Computed properties of MgZnPI (Pc)

MgZnPI was built from Zn2PI (R3m; itself made from HgTe by substitution) by making a 2 + 2 superlattice of Zn and Mg (11-20) planes (on the ordered crystal's own axes).

Method
PBEsol: plane-wave DFT (VASP), gave the structure
PBE0@PBE: hybrid DFT (GPAW), at the PBEsol geometry
SevenNet-l3i5: machine-learned potential, relaxed for itself

Computing times, on virtual CPUs of a shared server
Method | k-points | One run
PBEsol (VASP) | 4×4×4 | not given
PBE0@PBE (GPAW) | 2×2×2 | 4.9 min on 4 CPUs
SevenNet-l3i5 | n/a | 1.3 s on 1 CPU
One run is the wall time to compute the 16-atom cell from scratch, at fixed geometry with those k-points, plus any analysis of its bands, orbitals and charges, which differs between methods.

Spin-orbit coupling is left out of the properties listed below, though the crystal holds I. The formation energy's elemental references include the I2 molecule and orthorhombic P.

Structure
The crystal is monoclinic (Pc). Its primitive cell in POSCAR format:
MgZnPI
1.0
2.2032 -6.8461 0
-7.6525 -0.0002 0
0 0 -8.3637
P Mg Zn I
4 4 4 4
Direct
0.1204 0.3999 0.0106
0.1399 0.3864 0.4908
0.6399 0.3864 0.2592
0.6204 0.3999 0.7394
0.0243 0.0706 0.0093
0.5243 0.0706 0.7407
0.4725 0.4265 0.0034
0.9725 0.4265 0.7466
0.0237 0.0801 0.4932
0.5237 0.0801 0.2568
0.4692 0.3967 0.4953
0.9692 0.3967 0.2547
0.6155 0.8698 0.0063
0.6345 0.8701 0.4894
0.1345 0.8701 0.2606
0.1155 0.8698 0.7437

Properties
Band gap (eV): PBEsol gives 0.84, PBE0@PBE gives 2.48
Formation energy (eV/atom): PBEsol gives −0.489, SevenNet-l3i5 gives −0.563
Volume per atom (Å³): PBEsol gives 27.39, SevenNet-l3i5 gives 28.28
Bulk modulus (GPa): SevenNet-l3i5 gives 28

In PBEsol the gap is direct in this ordered cell; the valence edge is mainly P p.

Stability
At 0 K, SevenNet-l3i5 finds no imaginary vibration at the zone centre.